Sr4SSe3 (P2/c)

The starting structure is a calculated one from the Alexandria database (agm006013239).

HSE06: hybrid DFT, gave the structure
r2SCAN: meta-GGA DFT, relaxed for itself
r2SCAN+D3(BJ)-ATM+SOC: meta-GGA DFT, at the HSE06 geometry
PET-OMat-S: machine-learned potential, relaxed for itself

Computing times, on virtual CPUs of a shared AMD EPYC server
Method | k-points | One run
HSE06 | 4×3×4 | 2.1 min on 6 CPUs
r2SCAN | 4×3×4 | 1.7 min on 2 CPUs
r2SCAN+D3(BJ)-ATM+SOC | 4×3×4 | 53 s on 6 CPUs
PET-OMat-S | n/a | under 1 s on 1 CPU
One run is the wall time to compute the 16-atom cell from scratch, at fixed geometry with those k-points, plus any analysis of its bands, orbitals and charges, which differs between methods.

The formation energy's elemental references include the S8 molecule.

Property | Method and value
Band gap (eV) | HSE06 gives 3.14, r2SCAN gives 2.70, r2SCAN+D3(BJ)-ATM+SOC gives 2.59
Formation energy (eV/atom) | HSE06 gives −2.276, r2SCAN gives −2.402, PET-OMat-S gives −2.081
Volume per atom (Å³) | HSE06 gives 29.98, r2SCAN gives 30.03, PET-OMat-S gives 30.42
Bulk modulus (GPa) | PET-OMat-S gives 42
Harmonic-mean hole mass (m_e) | r2SCAN gives 0.49, r2SCAN+D3(BJ)-ATM+SOC gives 0.48
Shear modulus (GPa) | PET-OMat-S gives 28
Debye temperature from elasticity (K) | PET-OMat-S gives 273

In HSE06 the gap is direct.

At 0 K, PBEsol in a DFT program finds no imaginary vibration at the zone centre.

data_Sr4SSe3
_symmetry_space_group_name_H-M 'P2/c'
_symmetry_Int_Tables_number 13
_cell_length_a 7.61
_cell_length_b 8.788
_cell_length_c 7.607
_cell_angle_alpha 90
_cell_angle_beta 109.48
_cell_angle_gamma 90
loop_
_atom_site_label
_atom_site_fract_x
_atom_site_fract_y
_atom_site_fract_z
S1 0.5 0.3762 0.25
Se1 0 0.1258 0.25
Se2 0 0.6242 0.25
Se3 0.5 0.1258 0.75
Sr1 0.2517 0.1288 0.0041
Sr2 0.7431 0.3787 0.0014